Relaxed structures: La3Y12Sc

In La3Y12Sc, one La atom in 6 (site 2 of 2) was replaced by Sr, Ba or Gd. All runs used one cell of 32 atoms, in which the atoms and the lattice relaxed.

La3Y12Sc (P4/mmm), relaxed in PBEsol:
{"group": "P4/mmm", "cell": {"a": 4.994, "c": 19.984}, "sites": [["La", "1a", 0, 0, 0], ["La", "2g", 0, 0, 0.2525], ["Sc", "1b", 0, 0, 0.5], ["Y", "1c", 0.5, 0.5, 0], ["Y", "1d", 0.5, 0.5, 0.5], ["Y", "2h", 0.5, 0.5, 0.2546], ["Y", "4i", 0, 0.5, 0.1269], ["Y", "4i", 0, 0.5, 0.3813]]}

Sr substituting for La (site 2 of 2) in La3Y12Sc (P4/mmm), 1 in 6, relaxed in PBEsol:
{"group": "I4mm", "cell": {"a": 7.091, "c": 39.944}, "sites": [["La", "2a", 0, 0, 0.0003], ["La", "2a", 0, 0, 0.3742], ["La", "2a", 0, 0, 0.4986], ["La", "2a", 0, 0, 0.6258], ["La", "2a", 0, 0, 0.8733], ["Sc", "2a", 0, 0, 0.2499], ["Sc", "2a", 0, 0, 0.7511], ["Sr", "2a", 0, 0, 0.1271], ["Y", "4b", 0, 0.5, 0.1274], ["Y", "4b", 0, 0.5, 0.2503], ["Y", "4b", 0, 0.5, 0.3728], ["Y", "4b", 0, 0.5, 0.4996], ["Y", "8c", 0.245, 0.245, 0.692], ["Y", "8c", 0.2454, 0.2454, 0.5621], ["Y", "8c", 0.2487, 0.2487, 0.9361], ["Y", "8c", 0.2488, 0.2488, 0.3096]]}

Ba substituting for La (site 2 of 2) in La3Y12Sc (P4/mmm), 1 in 6, relaxed in PBEsol:
{"group": "I4mm", "cell": {"a": 7.092, "c": 40.024}, "sites": [["Ba", "2a", 0, 0, 0.1269], ["La", "2a", 0, 0, 0.3736], ["La", "2a", 0, 0, 0.4992], ["La", "2a", 0, 0, 0.6258], ["La", "2a", 0, 0, 0.8737], ["La", "2a", 0, 0, 0.9995], ["Sc", "2a", 0, 0, 0.2504], ["Sc", "2a", 0, 0, 0.7511], ["Y", "4b", 0, 0.5, 0.1274], ["Y", "4b", 0, 0.5, 0.2506], ["Y", "4b", 0, 0.5, 0.3728], ["Y", "4b", 0, 0.5, 0.4993], ["Y", "8c", 0.2454, 0.2454, 0.6922], ["Y", "8c", 0.2455, 0.2455, 0.5618], ["Y", "8c", 0.2494, 0.2494, 0.3098], ["Y", "8c", 0.2498, 0.2498, 0.9361]]}

Gd substituting for La (site 2 of 2) in La3Y12Sc (P4/mmm), 1 in 6, spin-polarized, relaxed in PBEsol:
{"group": "I4mm", "cell": {"a": 7.052, "c": 39.881}, "sites": [["Gd", "2a", 0, 0, 0.1268], ["La", "2a", 0, 0, 0.0005], ["La", "2a", 0, 0, 0.3741], ["La", "2a", 0, 0, 0.4998], ["La", "2a", 0, 0, 0.6262], ["La", "2a", 0, 0, 0.8736], ["Sc", "2a", 0, 0, 0.2495], ["Sc", "2a", 0, 0, 0.7497], ["Y", "4b", 0, 0.5, 0.0006], ["Y", "4b", 0, 0.5, 0.1273], ["Y", "4b", 0, 0.5, 0.2495], ["Y", "4b", 0, 0.5, 0.3727], ["Y", "8c", 0.2488, 0.2488, 0.0642], ["Y", "8c", 0.2492, 0.2492, 0.19], ["Y", "8c", 0.2495, 0.2495, 0.9367], ["Y", "8c", 0.2498, 0.2498, 0.3091]]}
